Relaxed structures: SrTcO3

Films of SrTcO3 were cut with (001), (100) or (110) faces. Each has the bulk's composition, and bare surfaces. Indices refer to the conventional cell of the ordered crystal (C2/m). The in-plane lattice was held at the bulk's, and all atoms relaxed.

The (110) surface of SrTcO3 (C2/m), 10.4 Å film, relaxed in r2SCAN:
20
Lattice="4.2506 -0.0005 0 -1.5616 6.7612 0 0 0 22.3095" pbc="T T F"
O 0.513 4.157 6.558
Sr 0.476 1.741 7.09
O 2.835 6.048 7.447
O 2.582 1.079 8.023
Tc -0.114 4.802 8.09
Tc 1.399 6.202 8.893
O 0.248 3.205 9.028
O 2.702 4.984 9.644
Sr 2.373 2.556 10.334
O 0.803 6.7 10.537
O 0.324 1.884 11.772
Sr -1.245 6.028 11.975
O 2.676 3.6 12.665
O 0.88 5.379 13.281
Tc -0.272 2.382 13.416
Tc 1.242 3.782 14.22
O 0.107 0.744 14.287
O 2.543 2.535 14.862
Sr 2.213 0.081 15.219
O 0.615 4.427 15.751
